Relaxed structures: La2Ti2O7

One point defect at a time was put into La2Ti2O7: O vacancy (site 1 of 7); O vacancy (site 3 of 7); O interstitial. The perfect cell has 44 atoms. Its lattice was held, and the atoms relaxed.

A neutral O vacancy (site 1 of 7) in La2Ti2O7 (Cmc21), 44-atom cell, spin-polarized, relaxed in PBEsol:
43
Lattice="0 -3.8921 -5.5287 0 -3.8921 5.5287 -12.7125 -1.9461 0" pbc="T T T"
O -2.858 -4.267 -5.431
Ti -1.487 -3.943 -4.284
Ti -8.795 -5.805 -4.181
O -5.162 -4.142 -3.281
O -12.344 -5.747 -2.982
O -2.373 -3.916 -2.55
O -9.383 -6.073 -2.318
Ti -4.222 -3.974 -1.794
O -4.101 -1.941 -1.813
La -1.349 -5.823 -1.47
La -1.546 -1.936 -1.485
Ti -11.157 -5.829 -1.405
O -11.008 -3.892 -1.428
O -11.543 -7.774 -1.34
O -3.837 -5.831 -1.297
La -7.983 -3.8 -1.295
O -5.543 -7.745 -0.493
O -5.654 -3.933 -0.547
O -0.164 -3.725 -0.235
O -7.528 -5.932 -0.115
O -7.485 -1.813 0.025
O -2.9 -3.521 0.113
O -10.3 -5.879 0.374
O -10.322 -1.923 0.366
La -4.925 -1.959 0.607
La -5.353 -5.858 1.003
O -1.354 -5.837 1.192
Ti -1.501 -3.837 1.237
La -11.457 -7.763 1.309
La -11.388 -3.943 1.321
O -8.646 -3.875 1.266
Ti -8.625 -5.896 1.409
O -1.112 -1.947 1.567
O -8.875 -7.805 1.74
O -5.369 -3.627 2.361
O -12.441 -5.948 2.559
O -7.111 -5.929 2.611
O -2.412 -3.852 2.95
O -9.648 -5.536 3.15
Ti -4.208 -3.794 3.735
La -7.657 -3.978 3.86
Ti -11.25 -5.846 4.098
O -0.174 -4.051 5.3

A neutral O vacancy (site 3 of 7) in La2Ti2O7 (Cmc21), 44-atom cell, spin-polarized, relaxed in PBEsol:
43
Lattice="0 -3.8921 -5.5287 0 -3.8921 5.5287 -12.7125 -1.9461 0" pbc="T T T"
Ti -8.589 -5.915 -4.355
Ti -1.523 -3.883 -4.21
O -7.165 -5.788 -3.183
O -5.144 -3.976 -3.089
O -12.463 -5.765 -2.937
O -9.771 -5.461 -2.593
O -2.35 -3.913 -2.453
La -7.585 -3.902 -1.798
O -11.298 -7.782 -1.569
Ti -4.133 -3.917 -1.608
O -4.012 -1.947 -1.581
Ti -11.171 -5.79 -1.478
La -1.27 -5.837 -1.47
La -1.426 -1.951 -1.351
O -3.796 -5.84 -1.23
O -11.607 -3.893 -1.161
O -5.539 -7.74 -0.378
O -5.585 -3.939 -0.399
O -7.582 -5.858 -0.297
O -7.54 -1.928 -0.306
O -0.242 -4.022 -0.155
O -0.229 -7.651 -0.148
O -2.925 -8.068 0.222
O -2.949 -3.611 0.245
O -10.327 -5.881 0.273
O -10.318 -1.9 0.263
La -5.148 -1.947 0.867
La -5.144 -5.842 1.025
Ti -8.603 -5.759 1.188
La -11.393 -7.788 1.335
La -11.415 -3.887 1.321
Ti -1.525 -3.902 1.312
O -1.461 -5.838 1.397
O -1.125 -1.946 1.449
O -8.909 -3.892 1.543
O -7.14 -5.881 2.358
O -5.193 -3.809 2.48
O -12.459 -5.91 2.589
O -9.763 -6.219 2.94
O -2.347 -3.872 3.072
La -7.431 -3.876 3.739
Ti -4.097 -3.865 3.927
Ti -11.172 -5.888 4.05

A neutral O interstitial in La2Ti2O7 (Cmc21), 44-atom cell, relaxed in PBEsol:
45
Lattice="0 -3.8921 -5.5287 0 -3.8921 5.5287 -12.7125 -1.9461 0" pbc="T T T"
O -2.905 -4.407 -5.287
Ti -8.534 -5.83 -4.451
Ti -1.532 -3.908 -4.25
O -7.125 -5.834 -3.236
O -5.251 -3.824 -3.218
O -12.44 -5.75 -2.919
O -9.748 -5.53 -2.54
O -2.345 -3.942 -2.462
O -4.263 -5.756 -1.963
La -7.579 -3.889 -1.941
Ti -4.168 -3.72 -1.786
O -3.966 -1.89 -1.772
La -1.122 -5.837 -1.553
O -11.279 -7.785 -1.481
Ti -11.161 -5.782 -1.479
La -1.387 -1.937 -1.412
O -11.563 -3.894 -1.168
O -3.463 -6.067 -0.786
O -5.535 -7.781 -0.48
O -5.509 -3.834 -0.517
O -7.535 -1.998 -0.395
O -7.507 -5.748 -0.337
O -0.252 -7.673 -0.156
O -0.238 -4.015 -0.157
O -2.918 -3.491 0.2
O -10.352 -5.819 0.282
O -10.347 -1.954 0.282
La -5.286 -5.769 0.924
La -5.049 -1.94 0.887
O -8.718 -7.775 1.129
Ti -8.59 -5.822 1.106
La -11.311 -7.783 1.321
La -11.341 -3.881 1.317
Ti -1.538 -3.895 1.262
O -1.495 -5.849 1.384
O -8.86 -3.88 1.465
O -1.043 -1.956 1.487
O -7.196 -5.804 2.343
O -5.237 -3.895 2.359
O -12.444 -5.94 2.621
O -9.777 -6.15 2.956
O -2.333 -3.835 3.037
La -7.486 -3.863 3.685
Ti -4.119 -3.87 3.831
Ti -11.163 -5.89 4.051
